Relaxed structures: CdZnTe2

In CdZnTe2, every Zn atom was replaced by Hg or Pb. Each began in the structure of CdZnTe2, and the atoms and the lattice relaxed within its symmetry.

CdZnTe2 (R3m), relaxed in BEEF-vdW (VASP):
{"group": "R3m", "cell": {"a": 4.557, "c": 44.956}, "sites": [["Cd", "3a", 0, 0, 0.1232], ["Cd", "3a", 0, 0, 0.8781], ["Te", "3a", 0, 0, 0.1871], ["Te", "3a", 0, 0, 0.4323], ["Te", "3a", 0, 0, 0.6874], ["Te", "3a", 0, 0, 0.9422], ["Zn", "3a", 0, 0, 0.3724], ["Zn", "3a", 0, 0, 0.6273]]}

CdZnTe2 (R3m), relaxed in r2SCAN+rVV10 (our DFT code):
{"group": "R3m", "cell": {"a": 4.441, "c": 43.944}, "sites": [["Cd", "3a", 0, 0, 0.1216], ["Cd", "3a", 0, 0, 0.8767], ["Te", "3a", 0, 0, 0.0577], ["Te", "3a", 0, 0, 0.3126], ["Te", "3a", 0, 0, 0.5679], ["Te", "3a", 0, 0, 0.813], ["Zn", "3a", 0, 0, 0.3727], ["Zn", "3a", 0, 0, 0.6278]]}

CdZnTe2 (R3m), relaxed in HISS (our DFT code):
{"group": "R3m", "cell": {"a": 4.458, "c": 44.005}, "sites": [["Cd", "3a", 0, 0, 0.122], ["Cd", "3a", 0, 0, 0.8767], ["Te", "3a", 0, 0, 0.058], ["Te", "3a", 0, 0, 0.3126], ["Te", "3a", 0, 0, 0.5674], ["Te", "3a", 0, 0, 0.8129], ["Zn", "3a", 0, 0, 0.3728], ["Zn", "3a", 0, 0, 0.6275]]}

CdZnTe2 (R3m), relaxed in HSE06 (our DFT code):
{"group": "R3m", "cell": {"a": 4.486, "c": 44.245}, "sites": [["Cd", "3a", 0, 0, 0.1233], ["Cd", "3a", 0, 0, 0.878], ["Te", "3a", 0, 0, 0.1871], ["Te", "3a", 0, 0, 0.4326], ["Te", "3a", 0, 0, 0.6874], ["Te", "3a", 0, 0, 0.9419], ["Zn", "3a", 0, 0, 0.3725], ["Zn", "3a", 0, 0, 0.6272]]}

CdZnTe2 (R3m), relaxed in vdW-DF2 (SIESTA):
{"group": "R3m", "cell": {"a": 4.695, "c": 46.215}, "sites": [["Cd", "3a", 0, 0, 0.1234], ["Cd", "3a", 0, 0, 0.8777], ["Te", "3a", 0, 0, 0.1872], ["Te", "3a", 0, 0, 0.433], ["Te", "3a", 0, 0, 0.6874], ["Te", "3a", 0, 0, 0.9416], ["Zn", "3a", 0, 0, 0.3727], ["Zn", "3a", 0, 0, 0.627]]}

CdHgTe2 (R3m), relaxed in r2SCAN (our DFT code):
{"group": "R3m", "cell": {"a": 4.645, "c": 45.438}, "sites": [["Cd", "3a", 0, 0, 0.1251], ["Cd", "3a", 0, 0, 0.875], ["Hg", "3a", 0, 0, 0.3751], ["Hg", "3a", 0, 0, 0.625], ["Te", "3a", 0, 0, 0.0626], ["Te", "3a", 0, 0, 0.3125], ["Te", "3a", 0, 0, 0.5622], ["Te", "3a", 0, 0, 0.8124]]}

CdHgTe2 (R3m), relaxed in r2SCAN+rVV10 (our DFT code):
{"group": "R3m", "cell": {"a": 4.614, "c": 45.132}, "sites": [["Cd", "3a", 0, 0, 0.1251], ["Cd", "3a", 0, 0, 0.8751], ["Hg", "3a", 0, 0, 0.375], ["Hg", "3a", 0, 0, 0.625], ["Te", "3a", 0, 0, 0.0626], ["Te", "3a", 0, 0, 0.3125], ["Te", "3a", 0, 0, 0.5623], ["Te", "3a", 0, 0, 0.8124]]}

CdHgTe2 (R3m), relaxed in HISS (our DFT code):
{"group": "R3m", "cell": {"a": 4.612, "c": 45.166}, "sites": [["Cd", "3a", 0, 0, 0.1249], ["Cd", "3a", 0, 0, 0.875], ["Hg", "3a", 0, 0, 0.3749], ["Hg", "3a", 0, 0, 0.6251], ["Te", "3a", 0, 0, 0.1875], ["Te", "3a", 0, 0, 0.4375], ["Te", "3a", 0, 0, 0.6875], ["Te", "3a", 0, 0, 0.9377]]}

CdHgTe2 (R3m), relaxed in HSE06 (our DFT code):
{"group": "R3m", "cell": {"a": 4.642, "c": 45.447}, "sites": [["Cd", "3a", 0, 0, 0.1249], ["Cd", "3a", 0, 0, 0.875], ["Hg", "3a", 0, 0, 0.3749], ["Hg", "3a", 0, 0, 0.625], ["Te", "3a", 0, 0, 0.1875], ["Te", "3a", 0, 0, 0.4375], ["Te", "3a", 0, 0, 0.6875], ["Te", "3a", 0, 0, 0.9376]]}

CdHgTe2 (R3m), relaxed in vdW-DF2 (SIESTA):
{"group": "R3m", "cell": {"a": 4.869, "c": 47.564}, "sites": [["Cd", "3a", 0, 0, 0.1254], ["Cd", "3a", 0, 0, 0.8747], ["Hg", "3a", 0, 0, 0.3754], ["Hg", "3a", 0, 0, 0.6247], ["Te", "3a", 0, 0, 0.063], ["Te", "3a", 0, 0, 0.3126], ["Te", "3a", 0, 0, 0.5618], ["Te", "3a", 0, 0, 0.8123]]}

CdPbTe2 (R3m), unstable to distortion according to a learned potential, relaxed in r2SCAN (our DFT code):
{"group": "R3m", "cell": {"a": 4.644, "c": 52.288}, "sites": [["Cd", "3a", 0, 0, 0.1302], ["Cd", "3a", 0, 0, 0.8687], ["Pb", "3a", 0, 0, 0.3786], ["Pb", "3a", 0, 0, 0.618], ["Te", "3a", 0, 0, 0.0743], ["Te", "3a", 0, 0, 0.3142], ["Te", "3a", 0, 0, 0.5529], ["Te", "3a", 0, 0, 0.8131]]}

CdPbTe2 (R3m), unstable to distortion according to a learned potential, relaxed in PBEsol (our DFT code):
{"group": "R3m", "cell": {"a": 4.594, "c": 51.582}, "sites": [["Cd", "3a", 0, 0, 0.13], ["Cd", "3a", 0, 0, 0.8687], ["Pb", "3a", 0, 0, 0.3782], ["Pb", "3a", 0, 0, 0.6178], ["Te", "3a", 0, 0, 0.0743], ["Te", "3a", 0, 0, 0.3145], ["Te", "3a", 0, 0, 0.5532], ["Te", "3a", 0, 0, 0.8133]]}

CdPbTe2 (R3m), unstable to distortion according to a learned potential, relaxed in BEEF-vdW (VASP):
{"group": "R3m", "cell": {"a": 4.74, "c": 53.019}, "sites": [["Cd", "3a", 0, 0, 0.131], ["Cd", "3a", 0, 0, 0.87], ["Pb", "3a", 0, 0, 0.3817], ["Pb", "3a", 0, 0, 0.6215], ["Te", "3a", 0, 0, 0.1869], ["Te", "3a", 0, 0, 0.4467], ["Te", "3a", 0, 0, 0.6858], ["Te", "3a", 0, 0, 0.9263]]}

CdPbTe2 (R3m), unstable to distortion according to a learned potential, relaxed in r2SCAN+rVV10 (our DFT code):
{"group": "R3m", "cell": {"a": 4.601, "c": 52.042}, "sites": [["Cd", "3a", 0, 0, 0.1314], ["Cd", "3a", 0, 0, 0.87], ["Pb", "3a", 0, 0, 0.3823], ["Pb", "3a", 0, 0, 0.6217], ["Te", "3a", 0, 0, 0.1867], ["Te", "3a", 0, 0, 0.4469], ["Te", "3a", 0, 0, 0.6856], ["Te", "3a", 0, 0, 0.9255]]}

CdPbTe2 (R3m), unstable to distortion according to a learned potential, relaxed in HISS (our DFT code):
{"group": "R3m", "cell": {"a": 4.623, "c": 52.162}, "sites": [["Cd", "3a", 0, 0, 0.1303], ["Cd", "3a", 0, 0, 0.8686], ["Pb", "3a", 0, 0, 0.379], ["Pb", "3a", 0, 0, 0.6181], ["Te", "3a", 0, 0, 0.0744], ["Te", "3a", 0, 0, 0.3141], ["Te", "3a", 0, 0, 0.5526], ["Te", "3a", 0, 0, 0.813]]}

CdPbTe2 (R3m), unstable to distortion according to a learned potential, relaxed in HSE06 (our DFT code):
{"group": "R3m", "cell": {"a": 4.655, "c": 52.235}, "sites": [["Cd", "3a", 0, 0, 0.1312], ["Cd", "3a", 0, 0, 0.8698], ["Pb", "3a", 0, 0, 0.3818], ["Pb", "3a", 0, 0, 0.6212], ["Te", "3a", 0, 0, 0.187], ["Te", "3a", 0, 0, 0.4472], ["Te", "3a", 0, 0, 0.6859], ["Te", "3a", 0, 0, 0.9259]]}

CdPbTe2 (R3m), unstable to distortion according to a learned potential, relaxed in vdW-DF2 (SIESTA):
{"group": "R3m", "cell": {"a": 4.869, "c": 53.721}, "sites": [["Cd", "3a", 0, 0, 0.1298], ["Cd", "3a", 0, 0, 0.8695], ["Pb", "3a", 0, 0, 0.3779], ["Pb", "3a", 0, 0, 0.6184], ["Te", "3a", 0, 0, 0.073], ["Te", "3a", 0, 0, 0.3142], ["Te", "3a", 0, 0, 0.554], ["Te", "3a", 0, 0, 0.8131]]}
